Crystal record: Ca3EuP2Br2 (Pm)

Ca3EuP2Br2 was modelled from Eu2PBr (R-3m) by replacing 75% of the Eu by Ca in an ordered pattern.

We optimised the atoms and lattice with plane-wave PBEsol in VASP, keeping the symmetry. We then ran the hybrid HSE06 (VASP) on the result. For comparison we relaxed it with the machine-learned potential MACE-MPA-0.

Computing times, on virtual CPUs of a shared Intel Xeon server
Method | k-points | One run
PBEsol (VASP) | 9×6×6 | 6.7 min on 16 CPUs
r2SCAN (VASP) | 9×6×6 | 8.9 min on 16 CPUs
HSE06 (VASP) | 5×3×3 | 31 min on 16 CPUs
MACE-MPA-0 | n/a | under 1 s on 1 CPU
One run is the wall time to compute the 8-atom cell from scratch, at fixed geometry with those k-points, plus any analysis of its bands, orbitals and charges, which differs between methods.

The formation energy's elemental references include the Br2 molecule and orthorhombic P. PBEsol: Without U the 4f levels lie too near the Fermi level. HSE06: An open 4f shell can settle in one of several states. The spins were started parallel, and another order may lie lower.

The crystal is monoclinic (Pm). Its primitive cell in JSON:
{"lattice_angstrom": [[-4.1861, 0.0, 0.0], [0.0, -7.253, -0.0023], [0.0, 2.4199, 6.9564]], "species": ["P", "P", "Br", "Br", "Ca", "Ca", "Ca", "Eu"], "fractional": [[0.0, 0.0017, 0.0032], [0.5, 0.4996, 0.0007], [0.5, 0.9933, 0.496], [0.0, 0.5053, 0.4993], [0.0, 0.7363, 0.208], [0.5, 0.2365, 0.2098], [0.5, 0.7664, 0.7971], [0.0, 0.2609, 0.7858]]}

Method | Band gap (eV) | Formation energy (eV/atom) | Spin moment per atom (μB) | Volume per atom (Å³)
PBEsol | 0.00 | −1.639 | 0.87 | 26.40
HSE06 | 1.18 | n/a | 0.87 | n/a
MACE-MPA-0 | n/a | −1.638 | n/a | 28.57

It has no band gap in PBEsol.

At 0 K, MACE-MPA-0 finds no imaginary vibration in a supercell of 16 atoms. Its PBEsol energy of mixing from Eu2PBr and Ca2PBr in the R-3m structure is +10 meV/atom.